Crystal record: CuVOF4 (P21/c)

The starting structure is that of AgVOF4 (P21/c), with Ag replaced by Cu.

VASP relaxed the atoms and the lattice in PBE+U, with PBE PAW potentials (O, F, V_pv, Cu), a 520 eV cutoff, Gaussian smearing of 0.05 eV, U = 3.25 eV on V d and 4×5×2 k-points along the computed cell's own vectors. r2SCAN was run once at that geometry, with no U, from the same starting spins. The spins are collinear and spin–orbit coupling is left out, so no moment has an orbital part. An atom's moment is the part within a sphere round it, so the atoms' moments needn't add up to the cell's. In a test, such moments on V to Ni lay typically 0.2 to 0.4 μB from measured ordered moments. In a test, a search of spin orders like the one below ended with antiparallel spins for three in four known antiferromagnets, and with parallel ones for seven in eight ferromagnets.

Computing times, on virtual CPUs of a shared server
Method | k-points | Work | Runs | Total CPU time
PBE+U (VASP) | 4×5×2 | 1 cell of 28 atoms, relaxed | 10 | 15 h
r2SCAN (VASP) | 4×5×2 | 1 cell of 28 atoms, fixed geometry | 1 | 13 h
A total includes any relaxation, mostly from another method's geometry, and further runs for band edges, spin states, other properties or references, whose cells and meshes can differ.

The atoms moved far, or the cell changed much in shape, as it relaxed. So its bonds may not be those of the starting structure. The PBE+U formation energy is against the pure elements, each relaxed by the same method but with no U on V. It includes the fitted corrections of Wang et al. (2021) that the Materials Project uses: −0.687 eV for each O, −0.462 eV for each F and −1.700 eV for each V. In a test on known compounds, such values lay typically 0.05 eV per atom from measured enthalpies, and over 0.18 in one case of ten. It doesn't show whether the crystal is stable against other compounds.

The crystal is monoclinic (P21/c). Its 28-atom cell in POSCAR format:
CuVOF4
1.0
5.4223 0 -0.0998
0 4.8851 0
-2.4673 0 13.282
O F V Cu
4 16 4 4
Direct
0.6169 0.5752 0.604
0.3831 0.0752 0.896
0.3831 0.4248 0.396
0.6169 0.9248 0.104
0.1241 0.4486 0.6142
0.8759 0.9486 0.8858
0.8759 0.5514 0.3858
0.1241 0.0514 0.1142
0.574 0.0778 0.69
0.426 0.5778 0.81
0.426 0.9222 0.31
0.574 0.4222 0.19
0.7792 0.1041 0.5234
0.2208 0.6041 0.9766
0.2208 0.8959 0.4766
0.7792 0.3959 0.0234
0.912 0.4387 0.7868
0.088 0.9387 0.7132
0.088 0.5613 0.2132
0.912 0.0613 0.2868
0.8105 0.3159 0.64
0.1895 0.8159 0.86
0.1895 0.6841 0.36
0.8105 0.1841 0.14
0.3403 0.7761 0.6366
0.6597 0.2761 0.8634
0.6597 0.2239 0.3634
0.3403 0.7239 0.1366

Spin moments in μB, in the same order of atoms:
PBE+U: −0.16 −0.16 −0.16 −0.16 −0.04 −0.04 −0.04 −0.04 −0.06 −0.06 −0.06 −0.06 0.00 0.00 0.00 0.00 −0.05 −0.05 −0.05 −0.05 0.95 0.95 0.95 0.95 −0.65 −0.65 −0.65 −0.65
r2SCAN: −0.16 −0.16 −0.16 −0.16 −0.03 −0.03 −0.03 −0.03 −0.05 −0.05 −0.05 −0.05 0.01 0.01 0.01 0.01 −0.04 −0.04 −0.04 −0.04 0.89 0.89 0.89 0.89 −0.65 −0.65 −0.65 −0.65

Net spin moment of the 28-atom cell: PBE+U gives 0.00 μB, r2SCAN gives 0.00 μB
Formation energy: PBE+U gives −2.393 eV/atom
Volume: PBE+U gives 12.52 Å³ per atom

In PBE+U the state given has antiparallel spins that cancel, and a gap at the computed k-points. Its spins started with sizes of 3 μB on V and 1 μB on Cu. The crystal was first relaxed from a start with parallel spins, and two other patterns of signs were then tried at that geometry. The lower lay 25 meV per atom of Cu or V below the first state, so it was relaxed in its turn and is the one given. The first had parallel spins, with a net moment of 8.00 μB for this cell. An order that wasn't tried may lie lower. The relaxation kept the symmetry of the atoms and their starting spins. Any distortions of under 0.02 Å were then averaged out.